Relaxed structures: BaCaTi2O6

In BaCaTi2O6, every Ca atom was replaced by Sr or Pb. Each began in the structure of BaCaTi2O6, and the atoms and the lattice relaxed within its symmetry.

BaSrTi2O6 (P4/mmm), held on the lattice of BaCaTi2O6, relaxed in PBEsol (VASP):
{"group": "P4/mmm", "cell": {"a": 3.918, "c": 7.817}, "sites": [["Ba", "1c", 0.5, 0.5, 0], ["O", "1a", 0, 0, 0], ["O", "1b", 0, 0, 0.5], ["O", "4i", 0, 0.5, 0.2585], ["Sr", "1d", 0.5, 0.5, 0.5], ["Ti", "2g", 0, 0, 0.2548]]}
